Relaxed structures: AgInAu2Sn

Biaxial strain was applied to AgInAu2Sn in the (10-10) plane. Positive strain is tensile. The atoms and the rest of the lattice relaxed, so that the only stress is the imposed one.

AgInAu2Sn (P3m1), -2.4% biaxial strain in the (10-10) plane, relaxed in PBE (GPAW):
{"group": "Cm", "cell": {"a": 8.346, "b": 4.505, "c": 5.975, "beta": 93.22}, "sites": [["Ag", "2a", 0.1775, 0.5, 0.6535], ["Au", "2a", 0.006, 0, 0.8261], ["Au", "2a", 0.1604, 0.5, 0.1819], ["In", "2a", 0.4908, 0.5, 0.3638], ["Sn", "2a", 0.3319, 0, 0.9747]]}

AgInAu2Sn (P3m1), -1.2% biaxial strain in the (10-10) plane, relaxed in PBE (GPAW):
{"group": "Cm", "cell": {"a": 8.175, "b": 4.561, "c": 6.047, "beta": 91.96}, "sites": [["Ag", "2a", 0.1718, 0.5, 0.6526], ["Au", "2a", 0.003, 0, 0.8226], ["Au", "2a", 0.1636, 0.5, 0.1847], ["In", "2a", 0.4956, 0.5, 0.3645], ["Sn", "2a", 0.3327, 0, 0.9755]]}

AgInAu2Sn (P3m1), +1.2% biaxial strain in the (10-10) plane, relaxed in PBE (GPAW):
{"group": "Cm", "cell": {"a": 7.854, "b": 4.671, "c": 6.194, "beta": 91.6}, "sites": [["Ag", "2a", 0.336, 0, 0.6478], ["Au", "2a", 0.0008, 0, 0.8183], ["Au", "2a", 0.3325, 0, 0.1881], ["In", "2a", 0.4984, 0.5, 0.3674], ["Sn", "2a", 0.1655, 0.5, 0.9784]]}

AgInAu2Sn (P3m1), +2.4% biaxial strain in the (10-10) plane, relaxed in PBE (GPAW):
{"group": "Cm", "cell": {"a": 7.711, "b": 4.727, "c": 6.269, "beta": 93.23}, "sites": [["Ag", "2a", 0.1609, 0.5, 0.3553], ["Au", "2a", 0.1686, 0.5, 0.8107], ["Au", "2a", 0.4981, 0.5, 0.183], ["In", "2a", 0.0036, 0, 0.6302], ["Sn", "2a", 0.3355, 0, 0.0208]]}

AgInAu2Sn (P3m1), +2.4% biaxial strain in the (10-10) plane, other dimensions held, relaxed in PBE (GPAW):
{"group": "Cm", "cell": {"a": 7.995, "b": 4.727, "c": 6.266, "beta": 90.0}, "sites": [["Ag", "2a", 0.1613, 0.5, 0.3473], ["Au", "2a", 0.1687, 0.5, 0.8069], ["Au", "2a", 0.4983, 0.5, 0.1858], ["In", "2a", 0.0038, 0, 0.6359], ["Sn", "2a", 0.3347, 0, 0.024]]}
